Relaxed structures: Cr3B4

In Cr3B4, a fraction x of the Cr atoms was replaced by W. Every composition used one cell of 14 atoms with 6 of these sites, and the atoms and the lattice relaxed.

Cr3B4 (Immm), relaxed in PBEsol (GPAW):
{"group": "Immm", "cell": {"a": 2.888, "b": 2.923, "c": 12.939}, "sites": [["B", "4i", 0, 0, 0.4336], ["B", "4j", 0, 0.5, 0.3597], ["Cr", "2a", 0, 0, 0], ["Cr", "4j", 0, 0.5, 0.1863]]}

Cr3W3B8 (P-1), spin-polarized, relaxed in r2SCAN (VASP) (doubtful):
{"group": "P-1", "cell": {"a": 4.354, "b": 4.37, "c": 7.049, "alpha": 88.91, "beta": 72.19, "gamma": 87.16}, "sites": [["B", "2i", 0.0609, 0.4975, 0.8694], ["B", "2i", 0.1152, 0.2516, 0.2758], ["B", "2i", 0.3892, 0.2523, 0.727], ["B", "2i", 0.4308, 0.9977, 0.1311], ["Cr", "1e", 0.5, 0.5, 0], ["Cr", "2i", 0.0626, 0.7475, 0.3678], ["W", "1a", 0, 0, 0], ["W", "2i", 0.4361, 0.7483, 0.6269]]}

CrW5B8 (C2), spin-polarized, relaxed in r2SCAN (VASP) (doubtful):
{"group": "C2", "cell": {"a": 4.41, "b": 13.626, "c": 4.411, "beta": 92.19}, "sites": [["B", "2a", 0, 0.6115, 0], ["B", "2a", 0, 0.889, 0], ["B", "2b", 0, 0.1129, 0.5], ["B", "2b", 0, 0.3889, 0.5], ["B", "4c", 0.2439, 0.3169, 0.7555], ["B", "4c", 0.2476, 0.1855, 0.7533], ["Cr", "2a", 0, 0.4301, 0], ["W", "2a", 0, 0.0635, 0], ["W", "2b", 0, 0.5638, 0.5], ["W", "2b", 0, 0.9349, 0.5], ["W", "4c", 0.2425, 0.7503, 0.7453]]}

W3B4 (Immm), relaxed in PBEsol (GPAW):
{"group": "Immm", "cell": {"a": 3.061, "b": 3.158, "c": 13.87}, "sites": [["B", "4i", 0, 0, 0.4356], ["B", "4j", 0, 0.5, 0.1364], ["W", "2a", 0, 0, 0], ["W", "4j", 0, 0.5, 0.3168]]}
